Relaxed structures: Cu2CdGeSe4

In Cu2CdGeSe4, one Se atom in 16 (site 3 of 3) was replaced by As, Br or Te. All runs used one cell of 32 atoms, in which the atoms and the lattice relaxed.

Cu2CdGeSe4 (Pmn21), relaxed in r2SCAN:
{"group": "Pmn2_1", "cell": {"a": 8.103, "b": 6.891, "c": 6.62}, "sites": [["Cd", "2a", 0, 0.3446, 0.496], ["Cu", "4b", 0.2486, 0.1721, 0.9993], ["Ge", "2a", 0, 0.6745, 0.9946], ["Se", "2a", 0, 0.3388, 0.8981], ["Se", "2a", 0, 0.7047, 0.357], ["Se", "4b", 0.2337, 0.8461, 0.8622]]}

As substituting for Se (site 3 of 3) in Cu2CdGeSe4 (Pmn21), 1 in 16, relaxed in r2SCAN:
32
Lattice="-0.0121 6.8607 6.6177 0.0077 -6.8875 6.6456 8.0945 -0.025 6.629" pbc="T T T"
Cd 0.019 -2.349 3.344
Cu 2.024 1.161 3.307
Se 2.18 -1.07 4.278
Se 0.006 2.031 4.258
Cu 6.088 -1.192 6.648
Cd 4.046 2.332 6.645
Ge 0.094 -4.704 6.7
Cu 2.011 -1.21 6.686
Se 0.003 4.551 7.294
Se 1.878 1.051 7.544
Se 6.191 1.054 7.524
As 1.916 -5.906 7.63
Se 4.062 -2.077 7.564
Cd 0.006 -2.383 9.938
Cu 6.07 1.156 9.925
Ge 4.052 -2.258 9.963
Cu 2.021 1.176 9.952
Ge 4.045 4.617 9.967
Se 4.052 -4.57 10.634
Se 4.057 2.307 10.598
Se 5.943 5.79 10.85
Se 2.162 -1.075 10.859
Se 5.939 -1.078 10.863
Cu 2.009 -1.177 13.267
Cu 6.069 -1.198 13.277
Ge 8.066 2.197 13.291
Cd 3.915 2.259 13.279
Se 8.073 -2.371 13.92
Se 4.042 -2.073 14.205
Se 6.17 1.041 14.174
Cu 6.057 1.146 16.579
Se 8.082 2.014 17.514

As substituting for Se (site 3 of 3) in Cu2CdGeSe4 (Pmn21), 1 in 16, relaxed in PBEsol:
32
Lattice="-0.01 6.8133 6.571 0.0058 -6.8408 6.5996 8.0318 -0.023 6.5827" pbc="T T T"
Cd 0.018 -2.336 3.318
Cu 2.013 1.152 3.304
Se 0.003 2.011 4.204
Se 2.146 -1.05 4.258
Cu 1.997 -1.2 6.638
Cu 6.045 -1.177 6.602
Cd 4.008 2.323 6.599
Ge 0.095 -4.666 6.658
Se 0.01 4.555 7.247
Se 4.034 -2.056 7.485
Se 1.874 1.031 7.497
Se 6.127 1.041 7.479
As 1.912 -5.886 7.591
Cd 0.008 -2.369 9.87
Ge 4.021 -2.25 9.893
Cu 6.019 1.146 9.855
Cu 2.004 1.169 9.877
Ge 4.016 4.578 9.899
Se 4.023 2.26 10.532
Se 4.021 -4.57 10.566
Se 5.909 -1.056 10.795
Se 2.13 -1.049 10.786
Se 5.915 5.763 10.785
Cu 2.003 -1.181 13.161
Cu 6.027 -1.185 13.179
Ge 7.997 2.193 13.2
Cd 3.883 2.251 13.187
Se 8.012 -2.325 13.827
Se 4.015 -2.05 14.082
Se 6.1 1.022 14.084
Cu 6.01 1.131 16.462
Se 8.018 1.996 17.372

Br substituting for Se (site 3 of 3) in Cu2CdGeSe4 (Pmn21), 1 in 16, spin-polarized, relaxed in r2SCAN:
32
Lattice="-0.0054 6.9283 6.6207 0.0903 -6.9585 6.6521 8.1998 -0.0713 6.6885" pbc="T T T"
Cu 2.144 1.13 3.6
Se 0.026 2.056 4.229
Se 2.178 -1.155 4.288
Ge 0.074 2.258 6.644
Cu 2.005 -1.225 6.701
Cu 6.128 -1.24 6.669
Cd 4.16 2.273 6.699
Se 4.066 -2.067 7.626
Se 6.293 0.99 7.59
Se 1.945 1.055 7.56
Br 2.354 -6.052 7.701
Cd 8.194 -2.454 10.003
Ge 4.126 -2.289 10.036
Cu 2.047 1.165 9.983
Cu 6.147 1.161 9.982
Ge 4.084 4.62 10.003
Se 4.103 2.293 10.649
Se 4.222 -4.611 10.688
Se 2.216 -1.103 10.893
Se 6.036 -1.099 10.877
Se 5.973 5.82 10.882
Cu 2.176 -1.497 13.249
Ge 8.273 -4.686 13.336
Cu 6.152 -1.193 13.27
Cd 4.348 2.447 13.27
Se 8.138 -2.33 14.007
Se 8.163 4.519 13.953
Se 4.208 -2.203 14.246
Se 6.36 1.023 14.197
Cu 6.185 1.098 16.594
Cd 8.237 -2.467 16.65
Se 8.196 1.999 17.509

Br substituting for Se (site 3 of 3) in Cu2CdGeSe4 (Pmn21), 1 in 16, spin-polarized, relaxed in PBEsol:
32
Lattice="-0.0037 6.8742 6.5755 0.0755 -6.8983 6.6007 8.1321 -0.0585 6.6321" pbc="T T T"
Cu 2.111 1.125 3.545
Se 0.015 2.031 4.18
Se 2.135 -1.128 4.258
Ge 0.08 -4.584 6.611
Cu 1.986 -1.207 6.644
Cu 6.074 -1.22 6.619
Ge 0.077 2.249 6.603
Cd 4.132 2.283 6.646
Se 4.028 -2.029 7.545
Se 1.958 1.038 7.507
Se 6.227 0.98 7.543
Br 2.296 -5.983 7.632
Cd 8.123 -2.435 9.924
Cu 2.027 1.158 9.898
Cu 6.087 1.155 9.91
Ge 4.049 4.583 9.932
Ge 4.083 -2.273 9.963
Se 4.172 -4.605 10.605
Se 4.061 2.247 10.572
Se 2.171 -1.072 10.817
Se 5.998 -1.074 10.801
Se 5.939 5.796 10.813
Cu 2.132 -1.445 13.155
Cu 6.104 -1.186 13.167
Cd 4.32 2.448 13.167
Se 8.077 -2.272 13.912
Se 8.091 4.533 13.854
Se 4.156 -2.147 14.114
Se 6.29 1.005 14.096
Cd 8.156 -2.433 16.532
Cu 6.123 1.099 16.464
Se 8.125 1.979 17.356

Te substituting for Se (site 3 of 3) in Cu2CdGeSe4 (Pmn21), 1 in 16, relaxed in r2SCAN:
32
Lattice="-0.0034 6.9213 6.6464 0.0183 -6.9271 6.6525 8.1511 -0.0156 6.6586" pbc="T T T"
Cu 2.087 1.183 3.491
Se 2.186 -1.104 4.287
Se 0.004 2.038 4.299
Cu 6.146 -1.2 6.64
Cu 2.018 -1.221 6.694
Cd 4.046 2.355 6.709
Se 6.22 1.057 7.55
Te 1.964 -5.9 7.604
Se 4.095 -2.009 7.609
Se 1.884 1.051 7.584
Cd 8.155 -2.374 10.002
Ge 4.093 -2.266 10.009
Cu 2.054 1.185 10.004
Cu 6.125 1.181 9.96
Ge 4.079 4.662 10.004
Se 4.097 2.341 10.623
Se 4.13 -4.573 10.699
Se 2.179 -1.096 10.864
Se 5.983 -1.063 10.883
Se 5.983 5.842 10.879
Cu 2.054 -1.331 13.249
Ge 8.093 -4.634 13.306
Cu 6.108 -1.171 13.286
Cd 4.169 2.457 13.275
Ge 8.14 2.219 13.361
Se 8.111 -2.328 13.978
Se 8.143 4.539 13.978
Se 4.104 -2.083 14.249
Se 6.24 1.059 14.223
Cd 8.157 -2.43 16.645
Cu 6.116 1.171 16.629
Se 8.148 2.054 17.551

Te substituting for Se (site 3 of 3) in Cu2CdGeSe4 (Pmn21), 1 in 16, relaxed in PBEsol:
32
Lattice="-0.0038 6.8721 6.5988 0.0157 -6.8767 6.6037 8.0903 -0.0138 6.6086" pbc="T T T"
Cu 2.075 1.171 3.469
Se 0.006 2.014 4.244
Se 2.15 -1.084 4.265
Cu 2 -1.207 6.645
Cu 6.1 -1.188 6.589
Cd 4.013 2.343 6.663
Se 4.063 -1.981 7.528
Se 1.883 1.03 7.54
Se 6.158 1.036 7.504
Te 1.955 -5.868 7.555
Cd 8.092 -2.36 9.927
Ge 4.061 -2.259 9.937
Cu 2.043 1.175 9.931
Cu 6.081 1.174 9.887
Ge 4.048 4.622 9.934
Se 4.101 -4.576 10.627
Se 4.069 2.291 10.551
Se 2.144 -1.075 10.791
Se 5.953 -1.04 10.81
Se 5.954 5.817 10.807
Cu 2.037 -1.324 13.148
Ge 8.027 -4.589 13.209
Cu 6.064 -1.159 13.187
Cd 4.13 2.447 13.18
Ge 8.074 2.215 13.265
Se 8.051 -2.275 13.883
Se 8.081 4.544 13.879
Se 4.073 -2.056 14.12
Se 6.17 1.041 14.125
Cd 8.091 -2.413 16.526
Cu 6.071 1.163 16.504
Se 8.09 2.031 17.399
